Relaxed structures: BaMg4In8

One point defect at a time was put into BaMg4In8: In vacancy (site 1 of 4); H interstitial. The perfect cell has 26 atoms. Its lattice was held, and the atoms relaxed.

A neutral In vacancy (site 1 of 4) in BaMg4In8 (C2/m), 26-atom cell, relaxed in r2SCAN:
25
Lattice="-5.1673 -5.1673 -3.1221 5.1673 -5.1673 -3.1221 5.1673 -5.1673 9.3664" pbc="T T T"
Mg -2.566 -7.753 -4.677
In 2.249 -10.308 -3.163
In -0.021 -7.84 -3.085
Ba -5.11 -5.167 -3.122
In 1.615 -5.167 -3.122
Mg 2.569 -12.893 -1.56
Mg 2.598 -7.765 -1.562
In 0.003 -3.611 -0.063
In 3.586 -10.335 0
In 5.163 -7.517 0.01
In -0.018 -6.69 -0.047
In 2.899 -5.182 -0.006
Mg 2.598 -12.904 1.562
Mg 2.569 -7.776 1.56
Mg 2.571 -2.571 1.556
In -0.005 -7.985 3.112
In 1.582 -5.167 3.122
Ba 5.153 -5.167 3.122
In 5.17 -11.891 3.185
In 2.249 -10.361 3.163
In 5.149 -8.812 3.169
Mg 2.571 -7.764 4.688
In 5.146 -7.662 6.207
In 2.899 -5.153 6.251
Mg 2.602 -7.748 7.799

A neutral In vacancy (site 1 of 4) in BaMg4In8 (C2/m), 26-atom cell, relaxed in PBEsol:
25
Lattice="-5.1232 -5.1237 -3.1017 5.1232 -5.1237 -3.1017 5.1232 -5.1224 9.3029" pbc="T T T"
In 2.185 -10.221 -3.116
In -0.017 -7.831 -3.066
Ba -5.099 -5.124 -3.102
In 1.541 -5.124 -3.102
Mg -2.564 -7.641 -1.559
Mg -2.541 -2.592 -1.562
Mg 2.554 -12.795 -1.55
Mg 2.574 -7.687 -1.548
In 3.576 -10.247 -0.001
In 5.124 -7.414 0.005
In -0.012 -6.625 -0.026
In 2.912 -5.116 -0.007
In 0.009 -3.582 -0.034
Mg 2.574 -12.807 1.546
Mg 2.554 -7.698 1.547
In 5.133 -11.788 3.133
In 2.185 -10.272 3.113
In 5.112 -8.745 3.125
In 0 -7.955 3.094
In 1.566 -5.123 3.101
Ba 5.116 -5.123 3.101
Mg 2.582 -12.778 4.662
Mg 2.559 -7.729 4.658
In 5.107 -7.539 6.166
In 2.912 -5.13 6.208
